Relaxed structures: Ta4W8PS19Se4

A second P atom was put on S sites at different distances from the first, in P-doped TaW2S5Se. All runs used one cell of 36 atoms, in which the atoms and the lattice relaxed.

Ta4W8PS19Se4 (P1), relaxed in r2SCAN+D3(BJ):
36
Lattice="-4.6897 4.8914 6.1092 4.6909 4.8791 -6.0984 -6.5599 -4.8929 -6.1025" pbc="T T T"
S -2.793 1.651 -7.639
S 0.015 3.217 -7.646
W -6.581 -1.658 -6.058
Ta -3.715 0.014 -6.085
W -0.943 1.639 -6.096
W -3.75 3.231 -6.089
W 1.868 3.227 -6.1
Ta -6.55 4.857 -6.069
Ta -0.909 4.871 -6.093
S -2.779 -1.658 -4.551
S -5.65 0.005 -4.586
S 0.02 3.217 -4.554
S -2.819 4.857 -4.575
S 2.772 4.872 -4.591
P -5.59 -3.217 -4.541
S -2.789 1.654 -4.542
S -5.6 3.215 -4.539
Se -7.532 -0.01 -1.691
Se -1.911 0.001 -1.696
Se -4.723 4.9 -1.699
Se 0.909 4.879 -1.677
S -4.675 1.655 -1.532
S 0.954 1.66 -1.511
S -7.493 3.234 -1.516
S -1.87 3.227 -1.526
S -1.854 6.538 -1.532
S 0.958 8.116 -1.529
W -8.438 1.628 0.046
W -2.828 1.65 0.011
W -5.631 3.245 0.007
Ta -2.798 4.89 0.013
W -0.005 6.539 0.014
S -4.717 4.89 1.514
S -4.677 1.656 1.551
S -1.886 3.227 1.566
S -1.86 6.541 1.555

Ta4W8PS19Se4 (P1), relaxed in rVV10:
36
Lattice="-4.7528 4.9601 6.1622 4.7545 4.9498 -6.1525 -6.6582 -4.9622 -6.1626" pbc="T T T"
S -2.837 1.673 -7.719
S 0.011 3.264 -7.725
W -0.96 1.664 -6.151
W 1.889 3.274 -6.155
W -6.676 -1.684 -6.117
Ta -3.773 0.011 -6.143
W -3.809 3.28 -6.147
Ta -6.645 4.931 -6.13
Ta -0.925 4.941 -6.149
P -5.677 -3.266 -4.572
S -2.824 -1.681 -4.583
S -5.735 0.006 -4.623
S -2.837 1.677 -4.576
S -5.688 3.262 -4.575
S 0.015 3.265 -4.584
S -2.863 4.93 -4.611
S 2.81 4.942 -4.623
Se -7.637 -0.008 -1.731
Se -1.936 0 -1.732
Se 0.924 4.949 -1.713
Se -4.788 4.969 -1.736
S -4.741 1.677 -1.558
S -1.881 6.629 -1.557
S 0.972 8.233 -1.552
S 0.967 1.682 -1.537
S -7.599 3.281 -1.545
S -1.895 3.275 -1.55
W -8.564 1.652 0.042
W -2.867 1.674 0.01
W -5.711 3.29 0.005
Ta -2.837 4.959 0.013
W -0.006 6.633 0.013
S -4.784 4.959 1.535
S -4.744 1.678 1.574
S -1.912 3.275 1.589
S -1.888 6.634 1.579

Ta2W4PS9Se2 (P1), close pair, relaxed in r2SCAN+D3(BJ):
36
Lattice="-4.7448 4.9503 6.1238 4.7288 4.8884 -6.0862 -6.6151 -4.9319 -6.1161" pbc="T T T"
S -2.826 1.647 -7.632
S 0.008 3.219 -7.639
P -5.642 -3.238 -7.221
Ta -3.752 -0.007 -6.092
W -6.626 1.621 -6.08
W -0.963 1.628 -6.099
W -3.785 3.236 -6.086
W 1.857 3.225 -6.095
Ta -0.897 4.873 -6.078
P -5.625 -3.246 -4.924
S -5.69 0.009 -4.565
S -2.82 1.641 -4.557
S 2.742 4.871 -4.563
S -2.763 -1.666 -4.547
S -5.651 3.183 -4.523
S 0.013 3.197 -4.541
S -2.81 4.838 -4.545
Se -7.563 -0.026 -1.709
Se -1.966 0.005 -1.702
Se 0.914 4.937 -1.679
Se -4.777 4.958 -1.687
S -4.716 1.677 -1.52
S -7.521 3.293 -1.523
S -1.948 3.29 -1.535
S -1.893 6.602 -1.512
S 0.95 8.137 -1.502
W -8.279 1.641 0.035
W -2.872 1.684 0.015
W -5.68 3.292 0.014
W -0.164 3.45 0.046
Ta -2.849 4.964 0.022
Ta -0.124 9.65 0.067
S -4.719 1.67 1.548
S -4.775 4.945 1.526
S -1.964 3.283 1.596
S -1.907 6.599 1.58

Ta2W4PS9Se2 (P1), close pair, relaxed in rVV10:
36
Lattice="-4.8102 5.0236 6.1748 4.7956 4.9563 -6.1319 -6.7099 -5.0069 -6.1682" pbc="T T T"
S -2.868 1.667 -7.702
S 0.008 3.265 -7.707
P -5.726 -3.294 -7.293
Ta -3.807 -0.015 -6.141
W -6.722 1.64 -6.127
W -0.979 1.65 -6.145
W -3.84 3.281 -6.132
W 1.886 3.265 -6.141
Ta -0.91 4.941 -6.122
P -5.712 -3.303 -4.953
S -2.804 -1.693 -4.57
S -5.769 0.006 -4.59
S -2.863 1.659 -4.582
S 0.013 3.24 -4.562
S -2.85 4.906 -4.568
S 2.784 4.938 -4.584
S -5.733 3.225 -4.544
Se -7.669 -0.024 -1.743
Se -1.992 0.006 -1.738
Se -4.843 5.031 -1.719
Se 0.929 5.009 -1.712
S -1.971 3.338 -1.554
S -4.781 1.701 -1.542
S -7.627 3.341 -1.547
S -1.919 6.695 -1.532
S 0.964 8.254 -1.522
W -8.398 1.668 0.035
W -2.911 1.708 0.017
W -5.758 3.338 0.016
W -0.16 3.501 0.05
Ta -2.886 5.034 0.026
Ta -0.124 9.785 0.073
S -4.84 5.014 1.549
S -4.785 1.693 1.574
S -1.988 3.329 1.622
S -1.935 6.691 1.61

Ta2W4PS9Se2 (P1), middle pair, relaxed in r2SCAN+D3(BJ):
36
Lattice="-4.6789 4.8731 6.1065 4.6919 4.8905 -6.1106 -6.5604 -4.8881 -6.101" pbc="T T T"
Ta -1.867 0.004 -12.186
S 0.011 3.218 -7.665
S -2.792 1.633 -7.626
W -6.502 -1.682 -6.068
Ta -3.751 -0.035 -6.078
W -6.55 1.644 -6.091
W -0.92 1.633 -6.105
W -3.745 3.224 -6.091
W 1.858 3.24 -6.108
Ta -0.891 4.871 -6.116
S -5.649 0.018 -4.561
S -2.793 1.642 -4.556
S 0.006 3.229 -4.563
S -2.831 4.903 -4.623
S 2.773 4.865 -4.588
P -5.619 -3.243 -4.477
S -2.776 -1.65 -4.54
S -5.597 3.226 -4.547
Se -7.544 -0.006 -1.677
Se -1.914 -0.011 -1.699
Se -4.681 4.894 -1.718
Se 0.915 4.877 -1.696
S 0.928 1.65 -1.56
P -7.446 3.184 -1.597
S -4.654 1.658 -1.531
S -1.838 3.216 -1.507
S -1.839 6.531 -1.533
S 0.97 8.115 -1.534
W -2.809 1.62 0.017
W -8.508 1.713 0.011
W -5.637 3.273 -0.018
Ta -2.783 4.888 0.017
S -4.679 1.659 1.537
S -4.697 4.892 1.521
S -1.852 3.215 1.551
S -1.84 6.55 1.551

Ta2W4PS9Se2 (P1), middle pair, relaxed in rVV10:
36
Lattice="-4.7425 4.9416 6.1645 4.7552 4.9607 -6.1702 -6.6574 -4.9563 -6.1654" pbc="T T T"
Ta -1.898 0.009 -12.31
S -2.836 1.657 -7.708
S 0.006 3.266 -7.747
W -6.65 1.668 -6.157
W -0.937 1.656 -6.164
W -3.804 3.273 -6.153
W 1.881 3.285 -6.169
Ta -0.908 4.945 -6.177
W -6.596 -1.704 -6.131
Ta -3.808 -0.039 -6.138
S -2.874 4.974 -4.664
S -2.822 -1.671 -4.573
S -5.734 0.02 -4.602
S -2.839 1.668 -4.594
S -5.685 3.273 -4.588
S 0.001 3.277 -4.599
S 2.811 4.935 -4.627
P -5.704 -3.289 -4.515
Se -4.746 4.96 -1.755
Se -7.648 -0.006 -1.716
Se -1.939 -0.012 -1.736
Se 0.931 4.947 -1.732
S -4.719 1.681 -1.557
S 0.943 1.673 -1.584
P -7.553 3.234 -1.628
S -1.867 6.621 -1.56
S 0.983 8.23 -1.559
S -1.863 3.264 -1.532
W -2.849 1.645 0.016
W -8.627 1.741 0.006
W -5.721 3.315 -0.019
Ta -2.822 4.956 0.016
S -4.763 4.959 1.542
S -4.744 1.681 1.562
S -1.879 3.263 1.575
S -1.869 6.642 1.575

Ta2W4PS9Se2 (P1), far pair, relaxed in r2SCAN+D3(BJ):
36
Lattice="-4.7026 4.9058 6.0835 4.7065 4.8862 -6.0647 -6.5602 -4.9104 -6.0604" pbc="T T T"
S -2.781 1.646 -7.604
S 0.027 3.217 -7.609
Ta -3.723 0.008 -6.052
W -0.93 1.643 -6.058
W -3.75 3.221 -6.053
W 1.882 3.223 -6.065
W -6.566 -1.655 -6.022
Ta -6.54 4.856 -6.026
Ta -0.909 4.859 -6.037
S 2.799 4.858 -4.551
P -5.598 -3.241 -4.509
S -2.795 -1.662 -4.508
S -5.643 0.005 -4.543
S -2.784 1.646 -4.509
S -5.594 3.209 -4.502
S 0.037 3.211 -4.513
S -2.832 4.856 -4.54
Se -7.552 -0.007 -1.676
Se -1.921 -0.005 -1.688
Se -4.724 4.907 -1.681
Se 0.907 4.909 -1.693
S -4.683 1.663 -1.504
S 0.949 1.665 -1.516
S -7.505 3.237 -1.498
S -1.873 3.239 -1.509
S -1.853 6.554 -1.532
S 0.956 8.125 -1.537
W -2.825 1.643 0.047
Ta -2.794 4.916 0.02
W -0.001 6.551 0.014
W -8.457 1.641 0.059
W -5.637 3.254 0.05
S -4.715 4.913 1.528
P -4.669 1.667 1.563
S -1.866 3.246 1.563
S -1.855 6.554 1.563

Ta2W4PS9Se2 (P1), far pair, relaxed in rVV10:
36
Lattice="-4.7664 4.9746 6.1489 4.7703 4.9551 -6.1303 -6.6557 -4.9792 -6.1305" pbc="T T T"
S -2.826 1.668 -7.694
S 0.024 3.264 -7.7
W -6.661 -1.681 -6.091
Ta -3.777 0.006 -6.118
W -0.948 1.667 -6.124
W -3.807 3.268 -6.121
W 1.904 3.271 -6.13
Ta -6.634 4.928 -6.096
Ta -0.923 4.93 -6.105
P -5.68 -3.288 -4.55
S -2.837 -1.685 -4.551
S -5.726 0.005 -4.59
S -2.828 1.669 -4.551
S 0.032 3.259 -4.555
S -2.871 4.925 -4.584
S 2.84 4.928 -4.594
S -5.679 3.256 -4.545
Se -7.655 -0.007 -1.716
Se -1.944 -0.005 -1.725
Se -4.79 4.975 -1.717
Se 0.921 4.977 -1.726
S -1.881 6.645 -1.554
S 0.969 8.241 -1.56
S -4.748 1.684 -1.532
S 0.963 1.687 -1.541
S -7.611 3.284 -1.524
S -1.9 3.286 -1.533
W -2.866 1.665 0.048
W -5.717 3.295 0.049
Ta -2.833 4.983 0.021
W -0.003 6.644 0.015
W -8.577 1.663 0.057
S -4.782 4.982 1.55
P -4.735 1.689 1.59
S -1.892 3.292 1.589
S -1.884 6.646 1.588

TaW2S5Se (P1), relaxed in r2SCAN+D3(BJ):
36
Lattice="-4.6755 4.8764 6.1288 4.6767 4.8792 -6.1301 -6.5629 -4.8778 -6.1399" pbc="T T T"
S -2.8 1.652 -7.67
S 0.01 3.226 -7.667
Ta -3.732 0.001 -6.126
W -0.952 1.644 -6.127
W -3.762 3.235 -6.131
W 1.857 3.236 -6.125
Ta -6.541 4.879 -6.13
Ta -0.922 4.879 -6.124
S -5.613 -3.221 -4.585
S -2.803 -1.656 -4.583
S -5.657 0 -4.627
S -2.802 1.657 -4.583
S -5.612 3.222 -4.586
S 0.007 3.223 -4.581
S -2.847 4.878 -4.625
S 2.772 4.879 -4.62
Se -7.521 -0.002 -1.701
Se -1.902 -0.001 -1.696
Se -4.711 4.877 -1.699
Se 0.908 4.877 -1.694
S -4.666 1.651 -1.538
S 0.953 1.652 -1.532
S -7.476 3.224 -1.54
S -1.857 3.225 -1.535
S -1.856 6.529 -1.536
S 0.953 8.103 -1.533
W -8.438 1.642 -0.001
W -2.818 1.643 0.005
W -5.628 3.234 0.002
W -0.009 3.235 0.007
Ta -2.789 4.878 0.008
W -0.008 6.521 0.007
S -4.669 1.656 1.549
S -4.714 4.877 1.507
S -1.859 3.221 1.552
S -1.859 6.534 1.551

TaW2S5Se (P1), relaxed in rVV10:
36
Lattice="-4.7382 4.9448 6.1763 4.7394 4.948 -6.1779 -6.6589 -4.9462 -6.1936" pbc="T T T"
S -2.842 1.674 -7.745
S 0.007 3.273 -7.741
Ta -3.788 0.001 -6.177
W -0.969 1.668 -6.177
W -3.819 3.28 -6.182
W 1.88 3.281 -6.173
Ta -6.637 4.947 -6.182
Ta -0.938 4.948 -6.173
S -5.74 0 -4.657
S -2.89 4.947 -4.653
S -5.697 -3.267 -4.612
S -2.848 -1.678 -4.608
S -2.847 1.68 -4.609
S -5.696 3.268 -4.613
S 0.002 3.269 -4.605
S 2.809 4.948 -4.645
Se -7.625 -0.002 -1.741
Se -1.927 -0.001 -1.732
Se -4.775 4.945 -1.737
Se 0.923 4.946 -1.728
S -4.732 1.673 -1.564
S 0.967 1.674 -1.555
S -7.581 3.271 -1.568
S -1.883 3.272 -1.559
S -1.882 6.62 -1.56
S 0.967 8.219 -1.556
W -8.557 1.666 -0.004
W -2.859 1.667 0.004
W -5.708 3.279 0
W -0.01 3.279 0.008
Ta -2.828 4.947 0.008
W -0.009 6.614 0.008
S -4.78 4.946 1.528
S -4.736 1.678 1.573
S -1.887 3.268 1.577
S -1.887 6.625 1.576
